Relaxed structures: In6Te3SeS2

In a sheet of In6Te3SeS2, every In atom was replaced by Al or Ga. Each began in the structure of In6Te3SeS2, and the atoms and the in-plane lattice relaxed within its symmetry.

A sheet of Al6Te3SeS2, relaxed in PBE (VASP):
12
Lattice="10.2216 -0.0127 0 -0.7363 3.8219 0 0 0 18.4177" pbc="T T F"
Te 0 0 6.515
S 6.462 1.245 6.98
S 3.026 2.565 6.953
Al 2.337 0.45 7.861
Al 8.614 1.659 7.861
Al 5.11 2.966 7.96
Al 2.177 0.419 10.434
Al 8.795 1.694 10.429
Al 5.136 2.971 10.551
Se 0.015 0.003 11.503
Te 6.647 1.28 11.932
Te 2.862 2.533 11.874

A sheet of Ga6Te3SeS2, relaxed in PBE (VASP):
12
Lattice="10.3093 -0.0129 0 -0.7426 3.8548 0 0 0 18.2613" pbc="T T F"
Te 9.562 3.841 6.489
S 6.533 1.258 6.944
S 3.048 2.586 6.914
Ga 2.328 0.449 7.844
Ga 8.713 1.679 7.831
Ga 5.151 2.991 7.954
Ga 2.196 0.423 10.309
Ga 8.871 1.709 10.291
Ga 5.179 2.997 10.429
Se 0.016 0.003 11.393
Te 2.887 2.555 11.726
Te 6.703 1.291 11.78
